Crystal record: Nb4SiC2P (P-6m2)

The starting structure is a calculated one from the Open Quantum Materials Database.

r2SCAN: meta-GGA DFT (our DFT code), gave the structure
PBEsol: plane-wave DFT (our DFT code), relaxed for itself
HISS+SOC: hybrid DFT (our DFT code), at the r2SCAN geometry

Computing times, on virtual CPUs of a shared Intel Xeon server
Method | k-points | One run
r2SCAN (our DFT code) | 13×13×3 | 77 s on 1 CPU
PBEsol (our DFT code) | 13×13×3 | 35 s on 1 CPU
SCAN (GPAW) | 13×13×3 | not given
HISS+SOC (our DFT code) | 11×11×3 | 3.3 min on 16 CPUs
HSE06 (our DFT code) | 11×11×3 | 79 s on 4 CPUs
One run is the wall time to compute the 8-atom cell from scratch, at fixed geometry with those k-points, plus any analysis of its bands, orbitals and charges, which differs between methods.

The formation energy's elemental references include diamond-cubic C and orthorhombic P. The resistivity is only the part that phonons cause in a perfect, ordered crystal, by the Boltzmann equation with harmonic phonons and no thermal expansion. In tests, half of 74 compounds measured 1.1 to 2 times r2SCAN's value, or 1.2 to 2.1 times PBEsol's, in part from their defects. A quarter measured more, carbides often several times as much, and a few about a third less than was computed. The mean over directions is the inverse of the mean conductivity, and is near a polycrystal's value. HISS+SOC tends to make a metal's bands too wide and its moments too large, so a GGA is often nearer to measurement. HISS is a doubly range-separated hybrid on PBE, with exact exchange only at middle range. The density of states is a broadened average over interpolated bands, and can be 20% or more from the value at the Fermi level itself.

The crystal is hexagonal, P-6m2 (No. 187), with a = 3.280 Å, c = 11.848 Å. Its sites are C 2h (1/3, 2/3, 0.2536); Si 1e (2/3, 1/3, 0); P 1b (0, 0, 1/2); Nb 2i (2/3, 1/3, 0.3537), 2g (0, 0, 0.1561).

Property | r2SCAN | PBEsol | HISS+SOC
Formation energy (eV/atom) | −0.779 | −0.773 | n/a
Volume per atom (Å³) | 13.80 | 13.49 | n/a
Resistivity from phonons at 300 K (mean over directions), in μΩ cm | 24.4 | 22.0 | n/a
Bulk modulus (GPa) | n/a | 230 | n/a
Density of states at E_F (states/eV per atom) | 0.32 | 0.37 | 0.24
Shear modulus (GPa) | n/a | 129 | n/a

It has no band gap in r2SCAN, and the states at the Fermi level are mainly Nb d. It has none in HISS+SOC or HSE06 either.

At 0 K, r2SCAN finds no imaginary vibration in a supercell of 400 atoms.